Relaxed structures: Zn6S2SeTe3

In Zn6S2SeTe3, every Zn atom was replaced by Cd or Hg. Each began in the structure of Zn6S2SeTe3, and the atoms and the lattice relaxed within its symmetry.

Zn6S2SeTe3 (P3m1), relaxed in r2SCAN+D3(BJ):
{"group": "P3m1", "cell": {"a": 4.084, "c": 19.994}, "sites": [["S", "1a", 0, 0, 0.6274], ["S", "1b", "1/3", "2/3", 0.2978], ["Se", "1b", "1/3", "2/3", 0.781], ["Te", "1a", 0, 0, 0.131], ["Te", "1c", "2/3", "1/3", 0.4608], ["Te", "1c", "2/3", "1/3", 0.9503], ["Zn", "1a", 0, 0, 0.0009], ["Zn", "1a", 0, 0, 0.5117], ["Zn", "1b", "1/3", "2/3", 0.182], ["Zn", "1b", "1/3", "2/3", 0.6586], ["Zn", "1c", "2/3", "1/3", 0.3295], ["Zn", "1c", "2/3", "1/3", 0.8191]]}

Cd6S2SeTe3 (P3m1), relaxed in r2SCAN+D3(BJ):
{"group": "P3m1", "cell": {"a": 4.399, "c": 21.6}, "sites": [["Cd", "1a", 0, 0, 0.0009], ["Cd", "1a", 0, 0, 0.5114], ["Cd", "1b", "1/3", "2/3", 0.1818], ["Cd", "1b", "1/3", "2/3", 0.6586], ["Cd", "1c", "2/3", "1/3", 0.3297], ["Cd", "1c", "2/3", "1/3", 0.8192], ["S", "1a", 0, 0, 0.6284], ["S", "1b", "1/3", "2/3", 0.2988], ["Se", "1b", "1/3", "2/3", 0.7811], ["Te", "1a", 0, 0, 0.1304], ["Te", "1c", "2/3", "1/3", 0.4601], ["Te", "1c", "2/3", "1/3", 0.9495]]}
